Co2Se3 (R-3c)

The starting structure is a calculated one, made by putting other elements into a structure from the Materials Project or the Crystallography Open Database and relaxing it with the learned potential PET-OMat.

VASP relaxed the cell in PBEsol, with PBE PAW potentials (Co, Se), a 450 eV cutoff, Gaussian smearing of 0.1 eV. That geometry also served for the hybrid HSE06 (our DFT code) and MS-PBEl (VASP). A copy was also relaxed with the machine-learned potential SevenNet-0.

Computing times, on virtual CPUs of a shared AMD EPYC server
Method | k-points | One run
PBEsol (VASP) | 6×6×6 | not given
MS-PBEl (VASP) | 6×6×6 | not given
r2SCAN (our DFT code) | 6×6×6 | 34 s on 1 CPU
HSE06 (our DFT code) | 6×6×6 | 52 s on 8 CPUs
SevenNet-0 | n/a | under 1 s on 1 CPU
PBEsol+DMFT (w2dynamics) | 8×8×8 | not given
One run is the wall time to compute the 10-atom cell from scratch, at fixed geometry with those k-points, plus any analysis of its bands, orbitals and charges, which differs between methods. DMFT's k-points and times are for primitive cells, which can have fewer atoms, and one run covers its bands and all the iterations of its loop.

The properties listed below are for a state with no moment on Co. HSE06 tends to make a metal's bands too wide and its moments too large, so a GGA is often nearer to measurement. MS-PBEl is a meta-GGA “made simple”, meant for molecules on metals. The density of states is a broadened average over interpolated bands, and can be 20% or more from the value at the Fermi level itself.

Trigonal, R-3c (No. 167, hexagonal axes), with a = 5.969 Å, c = 15.453 Å
Co 12c (0, 0, 0.1492)
Se 18e (0, 0.3057, 1/4)

Property | Method and value
Formation energy (eV/atom) | PBEsol gives −0.351, SevenNet-0 gives −0.286
Volume per atom (Å³) | PBEsol gives 15.89, SevenNet-0 gives 16.60
Bulk modulus (GPa) | SevenNet-0 gives 104
Density of states within 0.4 eV of E_F (states/eV per atom) | PBEsol gives 0.56, HSE06 gives 0.23, MS-PBEl gives 0.36
Shear modulus (GPa) | SevenNet-0 gives 28
Debye temperature from elasticity (K) | SevenNet-0 gives 263

It has no band gap in PBEsol, and the states at the Fermi level are mainly Co d and Se p. It has none in HSE06 either. r2SCAN in our DFT code disagrees on the shear modulus, giving 71 GPa. Dynamical mean-field theory (PBEsol+DMFT in w2dynamics; U = 7.3 eV and J = 0.88 eV on Co d; a static U of 3 eV on Se p) describes the paramagnet at 600 K. Such results depend on U and J, and some true Mott insulators stay metals. The paramagnet is a Fermi liquid. It has a mass enhancement of 1.3 and no large unscreened d moment.

At 0 K, PBEsol in our DFT code finds no imaginary vibration at the zone centre.